Relaxed structures from a DFT study of Si on Sn's site in SnO2 (P42/mnm)

They can include metastable forms and reference structures, such as a clean host or a free molecule. Learned potentials proposed many of the starting structures, and made any amorphous part.

A periodic cell (O48SiSn23, charge +1, net moment 1 μB), relaxed in DD-RSH-CAM:
72
Lattice="9.5187 0 0 0 9.5187 0 0 0 9.6027" pbc="T T T"
Si 0.139 0.138 0
O 8.696 0.871 1.375
O 0.87 8.695 1.373
O 3.833 0.905 1.597
Sn 2.348 2.347 1.595
Sn 7.176 2.357 1.573
O 0.906 3.833 1.597
O 5.684 3.84 1.591
O 3.841 5.683 1.591
O 8.604 5.718 1.583
Sn 2.358 7.175 1.572
O 5.717 8.603 1.584
Sn 7.093 7.093 1.653
Sn 9.511 9.512 3.13
Sn 4.765 0.004 3.196
O 1.44 1.439 3.189
O 6.27 1.427 3.173
O 3.275 3.275 3.19
O 8.086 3.271 3.18
Sn 4.734 4.733 3.198
Sn 0.004 4.764 3.196
O 6.204 6.204 3.228
O 1.427 6.27 3.172
O 3.271 8.086 3.179
O 8.059 8.058 3.177
O 3.853 0.927 4.8
O 8.604 0.896 4.8
Sn 2.364 2.364 4.799
Sn 7.158 2.365 4.8
O 5.666 3.808 4.8
O 0.928 3.852 4.799
O 3.809 5.665 4.799
O 8.595 5.677 4.799
Sn 7.147 7.146 4.799
Sn 2.365 7.157 4.799
O 0.896 8.603 4.799
O 5.678 8.594 4.799
Sn 4.765 0.004 6.403
O 1.44 1.439 6.41
O 6.27 1.427 6.426
O 3.275 3.274 6.408
O 8.087 3.27 6.42
Sn 4.734 4.733 6.401
Sn 0.005 4.764 6.403
O 6.204 6.203 6.37
O 1.428 6.269 6.425
O 3.272 8.085 6.419
O 8.059 8.058 6.422
Sn 9.513 9.511 6.47
Sn 7.094 7.092 7.945
O 3.833 0.905 8.002
Sn 2.348 2.347 8.004
Sn 7.176 2.357 8.026
O 0.906 3.833 8.002
O 5.684 3.84 8.008
O 3.84 5.683 8.007
O 8.604 5.717 8.014
Sn 2.357 7.175 8.025
O 5.718 8.603 8.015
O 8.696 0.87 8.225
O 0.872 8.694 8.223
Sn 4.757 0.006 9.601
O 1.377 1.377 9.601
O 6.209 1.465 9.601
O 3.255 3.254 9.601
O 8.043 3.337 9.601
Sn 4.736 4.735 9.601
Sn 0.006 4.756 9.601
O 1.465 6.208 9.601
O 6.266 6.265 9.6
O 3.338 8.043 9.601
O 8.223 8.222 9.601
